Computed properties of Mo6CuAl (Pm-3)

This crystal was built from Mo6AgAl (Pm-3; itself made from Mo3Al by substitution) by replacing Ag by Cu.

PBE: plane-wave DFT (VASP), gave the structure
PET-OMat-S: machine-learned potential, relaxed for itself

Computing times, on virtual CPUs of a shared server
Method | k-points | One run
PBE (VASP) | 8×8×8 | 3.4 min on 1 CPU
PET-OMat-S | n/a | under 1 s on 1 CPU
One run is the wall time to compute the 8-atom cell from scratch, at fixed geometry with those k-points, plus any analysis of its bands, orbitals and charges, which differs between methods.

The density of states is a broadened average over interpolated bands, and can be 20% or more from the value at the Fermi level itself. In a related crystal, the density of states at E_F still moved on a denser k-mesh.

Property | PBE | PET-OMat-S
Formation energy (eV/atom) | −0.034 | −0.003
Volume per atom (Å³) | 15.13 | 15.07
Bulk modulus (GPa) | n/a | 201
Density of states at E_F (states/eV per atom) | 0.63 | n/a

It has no band gap in PBE, and the states at the Fermi level are mainly Mo d.

At 0 K, PET-OMat-S finds no imaginary vibration in a supercell of 64 atoms.

The crystal is cubic, Pm-3 (No. 200), with a = 4.947 Å. Its sites are Al 1b (1/2, 1/2, 1/2); Mo 6g (0, 0.252, 1/2); Cu 1a (0, 0, 0).